Relaxed structures: Ti2MoN3

In Ti2MoN3, every Ti atom was replaced by Zr, Nb or Hf. Each began in the structure of Ti2MoN3, and the atoms and the lattice relaxed within its symmetry.

Ti2MoN3 (P-3m1), unstable to distortion according to a learned potential, relaxed in r2SCAN (VASP):
{"group": "P-3m1", "cell": {"a": 2.976, "c": 7.583}, "sites": [["Mo", "1a", 0, 0, 0], ["N", "1b", 0, 0, 0.5], ["N", "2d", "1/3", "2/3", 0.8211], ["Ti", "2d", "1/3", "2/3", 0.3395]]}

Ti2MoN3 (P-3m1), unstable to distortion according to a learned potential, relaxed in PBE (VASP):
{"group": "P-3m1", "cell": {"a": 2.985, "c": 7.585}, "sites": [["Mo", "1a", 0, 0, 0], ["N", "1b", 0, 0, 0.5], ["N", "2d", "1/3", "2/3", 0.8227], ["Ti", "2d", "1/3", "2/3", 0.3399]]}

Zr2MoN3 (P-3m1), unstable to distortion according to a learned potential, relaxed in r2SCAN (VASP):
{"group": "P-3m1", "cell": {"a": 3.225, "c": 7.594}, "sites": [["Mo", "1a", 0, 0, 0], ["N", "1b", 0, 0, 0.5], ["N", "2d", "1/3", "2/3", 0.8405], ["Zr", "2d", "1/3", "2/3", 0.3212]]}

Hf2MoN3 (P-3m1), unstable to distortion according to a learned potential, relaxed in r2SCAN (VASP):
{"group": "P-3m1", "cell": {"a": 3.196, "c": 7.52}, "sites": [["Hf", "2d", "1/3", "2/3", 0.3212], ["Mo", "1a", 0, 0, 0], ["N", "1b", 0, 0, 0.5], ["N", "2d", "1/3", "2/3", 0.8325]]}

Hf2MoN3 (P-3m1), unstable to distortion according to a learned potential, relaxed in PBE (VASP):
{"group": "P-3m1", "cell": {"a": 3.198, "c": 7.577}, "sites": [["Hf", "2d", "1/3", "2/3", 0.3228], ["Mo", "1a", 0, 0, 0], ["N", "1b", 0, 0, 0.5], ["N", "2d", "1/3", "2/3", 0.8354]]}

Hf2MoN3 (P-3m1), held on the lattice of Ti2MoN3, relaxed in r2SCAN (VASP):
{"group": "P-3m1", "cell": {"a": 2.977, "c": 7.58}, "sites": [["Hf", "2d", "1/3", "2/3", 0.3303], ["Mo", "1a", 0, 0, 0], ["N", "1b", 0, 0, 0.5], ["N", "2d", "1/3", "2/3", 0.8348]]}

Hf2MoN3 (P-3m1), held on the lattice of Ti2MoN3, relaxed in PBE (VASP):
{"group": "P-3m1", "cell": {"a": 2.985, "c": 7.585}, "sites": [["Hf", "2d", "1/3", "2/3", 0.33], ["Mo", "1a", 0, 0, 0], ["N", "1b", 0, 0, 0.5], ["N", "2d", "1/3", "2/3", 0.8369]]}
